Computed properties of CrVO2S2 (Cmmm)

The starting structure is that of CrO2 (P4_2/mnm), with half of the O replaced by S and half of the Cr replaced by V in one ordered arrangement.

Method
The geometry is from PBE (VASP, 520 eV cutoff) under symmetry constraints. Single-point runs followed with LAK (VASP). Values from the machine-learned potential MACE-MPA-0 follow a separate relaxation.

Computing times, on virtual CPUs of a shared server
Method | k-points | One run
PBE (VASP) | 8×8×13 | 3.3 min on 4 CPUs
LAK (VASP) | 8×8×13 | 27 min on 8 CPUs
MACE-MPA-0 | n/a | under 1 s on 1 CPU
One run is the wall time to compute the 6-atom cell from scratch, at fixed geometry with those k-points, plus any analysis of its bands, orbitals and charges, which differs between methods.

A machine-learned potential finds that this structure, once disturbed, distorts and gains at least 78 meV per atom. The formation energy's elemental references include the S8 molecule. Bulk CrVO2S2 was computed with parallel spins. At its relaxed geometry under PBE, one antiparallel start ends about 15 meV per magnetic atom higher, and no other order was tried.

Properties
Property | Method and value
Formation energy (eV/atom) | PBE gives −1.298
Spin moment per atom (μB) | PBE gives 0.49, LAK gives 0.50
Volume per atom (Å³) | PBE gives 13.20, MACE-MPA-0 gives 14.41
Bulk modulus (GPa) | MACE-MPA-0 gives 114

It has no band gap in PBE, and the states at the Fermi level are mainly Cr d, V d and S p.

Stability
At 0 K, MACE-MPA-0 finds it unstable, with imaginary vibration at the zone centre (down to 54i cm⁻¹).

Structure
data_CrVO2S2
_symmetry_space_group_name_H-M 'Cmmm'
_symmetry_Int_Tables_number 65
_cell_length_a 6.361
_cell_length_b 8.341
_cell_length_c 2.985
_cell_angle_alpha 90
_cell_angle_beta 90
_cell_angle_gamma 90
loop_
_atom_site_label
_atom_site_fract_x
_atom_site_fract_y
_atom_site_fract_z
O1 0.3024 0 0.5
S1 0 0.2127 0
V1 0 0 0.5
Cr1 0 0.5 0